Relaxed structures: InGaSb2

In InGaSb2, every Ga atom was replaced by Al or Au. Each began in the structure of InGaSb2, and the atoms and the lattice relaxed within its symmetry.

InGaSb2 (P3m1), relaxed in BLYP (SIESTA):
{"group": "P3m1", "cell": {"a": 4.646, "c": 7.676}, "sites": [["Ga", "1a", 0, 0, 0.0029], ["In", "1b", "1/3", "2/3", 0.5043], ["Sb", "1a", 0, 0, 0.3646], ["Sb", "1b", "1/3", "2/3", 0.8883]]}

InAlSb2 (P3m1), relaxed in LDA (ABINIT):
{"group": "P3m1", "cell": {"a": 4.42, "c": 7.288}, "sites": [["Al", "1a", 0, 0, 0.0011], ["In", "1b", "1/3", "2/3", 0.5057], ["Sb", "1a", 0, 0, 0.3645], ["Sb", "1b", "1/3", "2/3", 0.8887]]}

InAlSb2 (P3m1), relaxed in BLYP (SIESTA):
{"group": "P3m1", "cell": {"a": 4.631, "c": 7.647}, "sites": [["Al", "1a", 0, 0, 0.0022], ["In", "1b", "1/3", "2/3", 0.5048], ["Sb", "1a", 0, 0, 0.3635], ["Sb", "1b", "1/3", "2/3", 0.8895]]}

InAuSb2 (P3m1), relaxed in LDA (ABINIT):
{"group": "P3m1", "cell": {"a": 4.256, "c": 7.697}, "sites": [["Au", "1a", 0, 0, 0.0098], ["In", "1b", "1/3", "2/3", 0.5181], ["Sb", "1a", 0, 0, 0.3513], ["Sb", "1b", "1/3", "2/3", 0.8808]]}

InAuSb2 (P3m1), relaxed in BLYP (SIESTA):
{"group": "P3m1", "cell": {"a": 4.539, "c": 7.996}, "sites": [["Au", "1a", 0, 0, 0.0082], ["In", "1b", "1/3", "2/3", 0.513], ["Sb", "1a", 0, 0, 0.356], ["Sb", "1b", "1/3", "2/3", 0.8828]]}

InAuSb2 (P3m1), held on the lattice of InGaSb2, relaxed in PBEsol (VASP):
{"group": "P3m1", "cell": {"a": 4.452, "c": 7.355}, "sites": [["Au", "1a", 0, 0, 0.9967], ["In", "1b", "1/3", "2/3", 0.511], ["Sb", "1a", 0, 0, 0.3577], ["Sb", "1b", "1/3", "2/3", 0.8946]]}

InAuSb2 (P3m1), held on the lattice of InGaSb2, relaxed in LDA (ABINIT):
{"group": "P3m1", "cell": {"a": 4.403, "c": 7.275}, "sites": [["Au", "1a", 0, 0, 0.9972], ["In", "1b", "1/3", "2/3", 0.5105], ["Sb", "1a", 0, 0, 0.3589], ["Sb", "1b", "1/3", "2/3", 0.8934]]}

InAuSb2 (P3m1), held on the lattice of InGaSb2, relaxed in BLYP (SIESTA):
{"group": "P3m1", "cell": {"a": 4.647, "c": 7.672}, "sites": [["Au", "1a", 0, 0, 0.9983], ["In", "1b", "1/3", "2/3", 0.5084], ["Sb", "1a", 0, 0, 0.3613], ["Sb", "1b", "1/3", "2/3", 0.8921]]}
